Relaxed structures: Ti5Ta

In Ti5Ta, every Ti atom was replaced by Cr, Zr or Hf. Each began in the structure of Ti5Ta, and the atoms and the lattice relaxed within its symmetry.

Ti5Ta (P-62m), relaxed in LDA (Quantum ESPRESSO):
{"group": "P-62m", "cell": {"a": 4.953, "c": 4.621}, "sites": [["Ta", "1a", 0, 0, 0], ["Ti", "2c", "1/3", "2/3", 0], ["Ti", "3g", 0, 0.3327, 0.5]]}

Ti5Ta (P-62m), relaxed in OFR2 (VASP):
{"group": "P-62m", "cell": {"a": 5.041, "c": 4.682}, "sites": [["Ta", "1a", 0, 0, 0], ["Ti", "2c", "1/3", "2/3", 0], ["Ti", "3g", 0, 0.3321, 0.5]]}

Cr5Ta (P6/mmm), relaxed in OFR2 (VASP):
{"group": "P6/mmm", "cell": {"a": 4.725, "c": 3.97}, "sites": [["Cr", "2c", "1/3", "2/3", 0], ["Cr", "3g", 0, 0.5, 0.5], ["Ta", "1a", 0, 0, 0]]}

Cr5Ta (P6/mmm), relaxed in r2SCAN (our DFT code):
{"group": "P6/mmm", "cell": {"a": 4.758, "c": 3.998}, "sites": [["Cr", "2c", "1/3", "2/3", 0], ["Cr", "3g", 0, 0.5, 0.5], ["Ta", "1a", 0, 0, 0]]}

Cr5Ta (P6/mmm), relaxed in HSE06 (our DFT code):
{"group": "P6/mmm", "cell": {"a": 4.72, "c": 3.991}, "sites": [["Cr", "2c", "1/3", "2/3", 0], ["Cr", "3g", 0, 0.5, 0.5], ["Ta", "1a", 0, 0, 0]]}

Zr5Ta (P-62m), unstable to distortion according to a learned potential, relaxed in PBEsol (our DFT code):
{"group": "P-62m", "cell": {"a": 5.424, "c": 5.081}, "sites": [["Ta", "1a", 0, 0, 0], ["Zr", "2c", "1/3", "2/3", 0], ["Zr", "3g", 0, 0.3183, 0.5]]}

Zr5Ta (P-62m), unstable to distortion according to a learned potential, relaxed in LDA (Quantum ESPRESSO):
{"group": "P-62m", "cell": {"a": 5.356, "c": 5.057}, "sites": [["Ta", "1a", 0, 0, 0], ["Zr", "2c", "1/3", "2/3", 0], ["Zr", "3g", 0, 0.3186, 0.5]]}

Zr5Ta (P-62m), unstable to distortion according to a learned potential, relaxed in OFR2 (VASP):
{"group": "P-62m", "cell": {"a": 5.469, "c": 5.088}, "sites": [["Ta", "1a", 0, 0, 0], ["Zr", "2c", "1/3", "2/3", 0], ["Zr", "3g", 0, 0.318, 0.5]]}

Zr5Ta (P-62m), unstable to distortion according to a learned potential, relaxed in HISS (our DFT code):
{"group": "P-62m", "cell": {"a": 5.564, "c": 5.068}, "sites": [["Ta", "1a", 0, 0, 0], ["Zr", "2c", "1/3", "2/3", 0], ["Zr", "3g", 0, 0.3156, 0.5]]}

Zr5Ta (P-62m), unstable to distortion according to a learned potential, relaxed in HSE06 (our DFT code):
{"group": "P-62m", "cell": {"a": 5.546, "c": 5.065}, "sites": [["Ta", "1a", 0, 0, 0], ["Zr", "2c", "1/3", "2/3", 0], ["Zr", "3g", 0, 0.3162, 0.5]]}

Hf5Ta (P-62m), relaxed in PBEsol (our DFT code):
{"group": "P-62m", "cell": {"a": 5.399, "c": 4.977}, "sites": [["Hf", "2c", "1/3", "2/3", 0], ["Hf", "3g", 0, 0.3218, 0.5], ["Ta", "1a", 0, 0, 0]]}

Hf5Ta (P-62m), relaxed in OFR2 (VASP):
{"group": "P-62m", "cell": {"a": 5.415, "c": 4.98}, "sites": [["Hf", "2c", "1/3", "2/3", 0], ["Hf", "3g", 0, 0.322, 0.5], ["Ta", "1a", 0, 0, 0]]}

Hf5Ta (P-62m), relaxed in HSE06 (our DFT code):
{"group": "P-62m", "cell": {"a": 5.501, "c": 5.023}, "sites": [["Hf", "2c", "1/3", "2/3", 0], ["Hf", "3g", 0, 0.3203, 0.5], ["Ta", "1a", 0, 0, 0]]}

Zr5Ta (P-62m), held on the lattice of Ti5Ta, relaxed in PBEsol (our DFT code):
{"group": "P-62m", "cell": {"a": 5.017, "c": 4.662}, "sites": [["Ta", "1a", 0, 0, 0], ["Zr", "2c", "1/3", "2/3", 0], ["Zr", "3g", 0, 0.3235, 0.5]]}

Zr5Ta (P-62m), held on the lattice of Ti5Ta, relaxed in OFR2 (VASP):
{"group": "P-62m", "cell": {"a": 5.041, "c": 4.683}, "sites": [["Ta", "1a", 0, 0, 0], ["Zr", "2c", "1/3", "2/3", 0], ["Zr", "3g", 0, 0.3229, 0.5]]}

Zr5Ta (P-62m), held on the lattice of Ti5Ta, relaxed in HSE06 (our DFT code):
{"group": "P-62m", "cell": {"a": 5.076, "c": 4.682}, "sites": [["Ta", "1a", 0, 0, 0], ["Zr", "2c", "1/3", "2/3", 0], ["Zr", "3g", 0, 0.3221, 0.5]]}
